Crystal record: Ti2N (P-3m1)

Ti2N was derived from Ti2O (P-3m1) by replacing O by N.

Method
Structure relaxed by PBEsol in the program VASP. Relaxed separately: the machine-learned potential SevenNet-0.

Computing times, on virtual CPUs of a shared server
Method | k-points | One run
PBEsol (VASP) | 14×14×7 | not given
MS2 (GPAW) | 14×14×7 | 3.1 min on 2 CPUs
SevenNet-0 | n/a | under 1 s on 1 CPU
One run is the wall time to compute the 3-atom cell from scratch, at fixed geometry with those k-points, plus any analysis of its bands, orbitals and charges, which differs between methods.

The plasma energy is the unscreened one, from the bands' slopes on the Fermi surface, which was sampled on a fine grid of its own, and not on the k-mesh. It is not the plasmon's energy, which is shifted by transitions between bands. Among metals that have been measured, Drude fits to optical data mostly come within 10% of such values for simple and noble metals. They are up to about 40% lower for transition metals and their compounds, and lower still for strongly correlated ones. The mean over directions is a root mean square. The product ρλ of resistivity and mean free path follows from the Fermi surface alone, which was sampled on a fine grid of its own, and not on the k-mesh. It assumes one mean free path λ for all electrons, and gives neither ρ nor λ by itself. The smaller it is, the less resistivity a thin film's or wire's surfaces add. As a guide to real films it is rough: among metals that have been measured, fits to resistivity against thickness match it for some, and are larger for most, at times tenfold. The mean over directions is a harmonic one.

Structure
The crystal is trigonal (P-3m1). Its primitive cell in extended XYZ format, in Å:
3
Lattice="2.9705 0 0 -1.4853 2.5726 0 0 0 4.7463" pbc="T T T"
N 0 0 0
Ti 0 1.715 3.583
Ti 1.485 0.858 1.163

Properties
Formation energy (eV/atom): PBEsol gives −1.430, SevenNet-0 gives −1.367
Volume per atom (Å³): PBEsol gives 12.09, SevenNet-0 gives 12.39
Drude plasma energy (mean over directions), in eV: PBEsol gives 3.95
Resistivity times mean free path, ρλ (mean over directions), in 10⁻¹⁶ Ω m²: PBEsol gives 7.7

It has no band gap in PBEsol, and the states at the Fermi level are mainly Ti d.

Experiment
A sample of this composition has been made, with a cell that fits P42/mnm (quoted by Ji et al., 2018).

Stability
At 0 K, PBEsol finds it unstable against strain.